Relaxed structures: SnMoS4

In a sheet of SnMoS4, every S atom was replaced by Se or Te. Each began in the structure of SnMoS4, and the atoms and the in-plane lattice relaxed within its symmetry.

A sheet of SnMoS4, relaxed in PBE (VASP):
6
Lattice="6.3121 0 0 0 3.3463 0 0 0 16.1124" pbc="T T F"
S 1.867 0 6.473
S 5.456 1.673 6.51
Mo 0.042 0 8.042
Sn 3.195 1.673 8.042
S 1.867 0 9.611
S 5.456 1.673 9.574

A sheet of SnMoSe4, relaxed in PBE (VASP):
6
Lattice="6.6905 0 0 0 3.4471 0 0 0 16.3119" pbc="T T F"
Se 1.949 0 6.476
Se 5.776 1.724 6.518
Mo 0.057 0 8.156
Sn 3.449 1.724 8.156
Se 1.949 0 9.836
Se 5.776 1.724 9.794

A sheet of SnMoTe4, relaxed in PBE (VASP):
6
Lattice="7.1983 0 0 0 3.6606 0 0 0 16.5969" pbc="T T F"
Te 2.077 0 6.457
Te 6.217 1.83 6.524
Mo 0.061 0 8.298
Sn 3.747 1.83 8.298
Te 2.077 0 10.14
Te 6.217 1.83 10.073

A sheet of SnMoSe4, held on the lattice of SnMoS4, relaxed in PBE (VASP):
6
Lattice="6.3134 0 0 0 3.3459 0 0 0 16.1124" pbc="T T F"
Se 1.892 0 6.332
Se 5.412 1.673 6.357
Mo 0.015 0 8.042
Sn 3.265 1.673 8.042
Se 5.412 1.673 9.727
Se 1.892 0 9.752
